Relaxed structures: HfZrN2

In HfZrN2, every Zr atom was replaced by Nb or Ta. Each began in the structure of HfZrN2, and the atoms and the lattice relaxed within its symmetry.

HfZrN2 (P63/mmc), relaxed in optPBE-vdW (VASP):
{"group": "P6_3/mmc", "cell": {"a": 3.207, "c": 10.819}, "sites": [["Hf", "2a", 0, 0, 0], ["N", "4f", "1/3", "2/3", 0.6156], ["Zr", "2c", "1/3", "2/3", 0.25]]}

HfNbN2 (P63/mmc), relaxed in optPBE-vdW (VASP):
{"group": "P6_3/mmc", "cell": {"a": 3.101, "c": 10.879}, "sites": [["Hf", "2a", 0, 0, 0], ["N", "4f", "1/3", "2/3", 0.6243], ["Nb", "2c", "1/3", "2/3", 0.25]]}

HfNbN2 (P63/mmc), relaxed in r2SCAN (our DFT code):
{"group": "P6_3/mmc", "cell": {"a": 3.083, "c": 10.829}, "sites": [["Hf", "2a", 0, 0, 0], ["N", "4f", "1/3", "2/3", 0.6241], ["Nb", "2c", "1/3", "2/3", 0.25]]}

HfTaN2 (P63/mmc), relaxed in PBEsol (our DFT code):
{"group": "P6_3/mmc", "cell": {"a": 3.041, "c": 10.867}, "sites": [["Hf", "2a", 0, 0, 0], ["N", "4f", "1/3", "2/3", 0.6287], ["Ta", "2c", "1/3", "2/3", 0.25]]}

HfTaN2 (P63/mmc), relaxed in optPBE-vdW (VASP):
{"group": "P6_3/mmc", "cell": {"a": 3.076, "c": 11.014}, "sites": [["Hf", "2a", 0, 0, 0], ["N", "4f", "1/3", "2/3", 0.6275], ["Ta", "2c", "1/3", "2/3", 0.25]]}

HfTaN2 (P63/mmc), relaxed in r2SCAN (our DFT code):
{"group": "P6_3/mmc", "cell": {"a": 3.052, "c": 10.957}, "sites": [["Hf", "2a", 0, 0, 0], ["N", "4f", "1/3", "2/3", 0.6281], ["Ta", "2c", "1/3", "2/3", 0.25]]}

HfNbN2 (P63/mmc), held on the lattice of HfZrN2, relaxed in PBEsol (our DFT code):
{"group": "P6_3/mmc", "cell": {"a": 3.172, "c": 10.672}, "sites": [["Hf", "2a", 0, 0, 0], ["N", "4f", "1/3", "2/3", 0.6236], ["Nb", "2c", "1/3", "2/3", 0.25]]}

HfNbN2 (P63/mmc), held on the lattice of HfZrN2, relaxed in optPBE-vdW (VASP):
{"group": "P6_3/mmc", "cell": {"a": 3.207, "c": 10.819}, "sites": [["Hf", "2a", 0, 0, 0], ["N", "4f", "1/3", "2/3", 0.6213], ["Nb", "2c", "1/3", "2/3", 0.25]]}

HfNbN2 (P63/mmc), held on the lattice of HfZrN2, relaxed in r2SCAN (our DFT code):
{"group": "P6_3/mmc", "cell": {"a": 3.193, "c": 10.769}, "sites": [["Hf", "2a", 0, 0, 0], ["N", "4f", "1/3", "2/3", 0.6207], ["Nb", "2c", "1/3", "2/3", 0.25]]}
